Relaxed structures: SrCaBr4

Films of SrCaBr4 with (11-20) faces were cut to different thicknesses. Each has the bulk's composition, and bare surfaces. Indices refer to the conventional cell of the ordered crystal (R-3m). On the cubic axes of the simpler crystal in which Ca and Sr aren't told apart, (11-20) is of the type {110}. The in-plane lattice was held at the bulk's, and all atoms relaxed.

The (11-20) surface of SrCaBr4 (R-3m), 5.2 Å film, relaxed in PBE (Quantum ESPRESSO):
12
Lattice="8.9063 0.0003 0 -3.0192 8.4585 0 0 0 15.5932" pbc="T T F"
Br 7.438 1.207 6.28
Br -1.551 7.252 6.28
Br 4.598 3.215 6.39
Br 1.289 5.243 6.39
Sr 4.453 0 6.928
Ca -1.51 4.229 7.173
Ca 0 0 8.42
Sr 2.944 4.229 8.665
Br 2.798 1.014 9.203
Br 3.089 7.445 9.203
Br -0.041 3.023 9.313
Br 5.928 5.436 9.313

The (11-20) surface of SrCaBr4 (R-3m), 7.8 Å film, relaxed in PBE (Quantum ESPRESSO):
18
Lattice="8.9063 0.0003 0 -3.0192 8.4585 0 0 0 18.1864" pbc="T T F"
Br 4.544 3.212 6.413
Br 1.343 5.247 6.413
Br 7.447 1.146 6.459
Br -1.56 7.313 6.459
Sr 4.453 0 6.691
Ca -1.51 4.229 6.838
Ca 0 0 9.093
Br 2.869 1.058 9.093
Br -0.036 3.116 9.093
Sr 2.944 4.229 9.093
Br 5.923 5.343 9.093
Br 3.018 7.401 9.093
Ca -1.51 4.229 11.348
Sr 4.453 0 11.495
Br 7.447 1.146 11.727
Br -1.56 7.313 11.727
Br 4.544 3.212 11.773
Br 1.343 5.247 11.773

The (11-20) surface of SrCaBr4 (R-3m), 10.4 Å film, relaxed in PBE (Quantum ESPRESSO):
24
Lattice="8.9063 0.0003 0 -3.0192 8.4585 0 0 0 20.7795" pbc="T T F"
Br 4.568 3.203 6.313
Br 1.319 5.256 6.313
Br 7.447 1.151 6.366
Br -1.56 7.307 6.366
Sr 4.453 0 6.756
Ca -1.51 4.229 6.944
Ca 0 0 8.668
Sr 2.944 4.229 8.777
Br 2.881 1.045 9.113
Br -0.034 3.111 9.134
Br 5.921 5.347 9.134
Br 3.006 7.414 9.113
Br 7.43 1.118 11.646
Br -1.543 7.341 11.646
Br 4.516 3.185 11.666
Br 1.371 5.274 11.666
Sr 4.453 0 12.003
Ca -1.51 4.229 12.112
Ca 0 0 13.835
Sr 2.944 4.229 14.024
Br -0.051 3.078 14.414
Br 5.938 5.381 14.414
Br 2.829 1.026 14.467
Br 3.058 7.433 14.467
